CuAu2AsTe4 (I-42m)

This crystal was modelled from Cu3AsSe4 (I-42m) by replacing 66.7% of the Cu by Au in an ordered pattern, then replacing Se by Te.

How was it computed?
Our DFT code relaxed the cell in r2SCAN, with our DFT code's soft PAW datasets, plane waves to 500 eV, Gaussian smearing of 0.1 eV. A copy was also relaxed with the hybrid HSE06 (our DFT code), PBEsol (our DFT code) and the machine-learned potential MACE-MPA-0.

Computing times, on virtual CPUs of a shared AMD EPYC server
Method | k-points | One run
r2SCAN (our DFT code) | 8×8×8 | 3.9 min on 1 CPU
PBEsol (our DFT code) | 8×8×8 | 2 min on 1 CPU
TM (VASP) | 8×8×8 | not given
r2SCAN+SOC (our DFT code) | 8×8×8 | 3.3 min on 4 CPUs
HSE06 (our DFT code) | 7×7×7 | 2.1 min on 16 CPUs
MACE-MPA-0 | n/a | under 1 s on 1 CPU
One run is the wall time to compute the 8-atom cell from scratch, at fixed geometry with those k-points, plus any analysis of its bands, orbitals and charges, which differs between methods.

HSE06 tends to make a metal's bands too wide and its moments too large, so a GGA is often nearer to measurement. The density of states is a broadened average over interpolated bands, and can be 20% or more from the value at the Fermi level itself.

Where are the atoms?
The crystal is tetragonal, I-42m (No. 121), with a = 6.135 Å, c = 12.458 Å. Its sites are Cu 2a (0, 0, 0); Au 4d (0, 1/2, 1/4); As 2b (0, 0, 1/2); Te 8i (0.262, 0.262, 0.3780).

What does the calculation predict?
Property | Method and value
Formation energy (eV/atom) | r2SCAN gives 0.012, HSE06 gives −0.021, PBEsol gives 0.060, MACE-MPA-0 gives −0.027
Volume per atom (Å³) | r2SCAN gives 29.30, HSE06 gives 29.32, PBEsol gives 28.63, MACE-MPA-0 gives 30.34
Bulk modulus (GPa) | PBEsol gives 61, MACE-MPA-0 gives 42
Density of states at E_F (states/eV per atom) | r2SCAN gives 0.45, HSE06 gives 0.24, PBEsol gives 0.47
Shear modulus (GPa) | PBEsol gives 13, MACE-MPA-0 gives 5
Debye temperature from elasticity (K) | PBEsol gives 145, MACE-MPA-0 gives 88
Highest phonon at Γ (cm⁻¹) | r2SCAN gives 180, HSE06 gives 200, PBEsol gives 185, MACE-MPA-0 gives 150

It has no band gap in r2SCAN. It has none in HSE06 either.

What is known of its stability?
At 0 K, r2SCAN finds no imaginary vibration at the zone centre.